Crystal record: Pb3MgS4 (Amm2)

This crystal was modelled from Pb3SnS4 (Amm2; itself made from PbS by substitution) by replacing Sn by Mg.

How was it computed?
The geometry is from r2SCAN (our DFT code, 500 eV cutoff) under symmetry constraints. Single-point runs followed with G0W0@PBE (VASP). Values from PBEsol (our DFT code) follow a separate relaxation.

Computing times, on virtual CPUs of a shared AMD EPYC server
Method | k-points | One run
r2SCAN (our DFT code) | 3×6×6 | 56 s on 1 CPU
PBEsol (our DFT code) | 3×6×6 | 28 s on 1 CPU
TPSS (VASP) | 3×6×6 | not given
HSE06 (our DFT code) | 2×4×4 | 72 s on 1 CPU
r2SCAN0+SOC (our DFT code) | 2×4×4 | 4.3 min on 4 CPUs
G0W0@PBE (VASP) | 2×4×4 | not given
One run is the wall time to compute the 8-atom cell from scratch, at fixed geometry with those k-points, plus any analysis of its bands, orbitals and charges, which differs between methods.

A machine-learned potential finds that this structure, once disturbed, distorts and gains at least 41 meV per atom. The G0W0@PBE gap is rough, as its basis and k-mesh aren't fully converged. Spin-orbit coupling is left out of the properties listed below, though the crystal holds Pb. The formation energy's elemental references include the S8 molecule. A review of the runs doubts the band gap from r2SCAN0+SOC (our DFT code), as the k-points may have missed a band edge, or a crossing of bands.

Where are the atoms?
data_Pb3MgS4
_symmetry_space_group_name_H-M 'Amm2'
_symmetry_Int_Tables_number 38
_cell_length_a 8.318
_cell_length_b 3.983
_cell_length_c 12.243
_cell_angle_alpha 90
_cell_angle_beta 90
_cell_angle_gamma 90
loop_
_atom_site_label
_atom_site_fract_x
_atom_site_fract_y
_atom_site_fract_z
S1 0.2835 0 0.358
S2 0.5 0 0.639
S3 0 0 0.6626
Mg1 0.5 0 0.8386
Pb1 0.2546 0 0.1335
Pb2 0 0 0.8769

What is known of its stability?
At 0 K, r2SCAN finds a vibration that is very soft or unstable.

What does the calculation predict?
Property | r2SCAN | G0W0@PBE | PBEsol
Band gap (eV) | 1.04 | 1.21 | 0.51
Formation energy (eV/atom) | −0.836 | n/a | −0.687
Volume per atom (Å³) | 25.35 | n/a | 23.91
Harmonic-mean electron mass (m_e) | 0.220 | n/a | 0.171

In r2SCAN the gap is indirect; the valence edge is mainly S p and Pb s. r2SCAN0 typically makes a semiconductor's gap 0.7 eV too wide. The hybrid r2SCAN0+SOC in our DFT code disagrees on the band gap, giving 1.89 eV.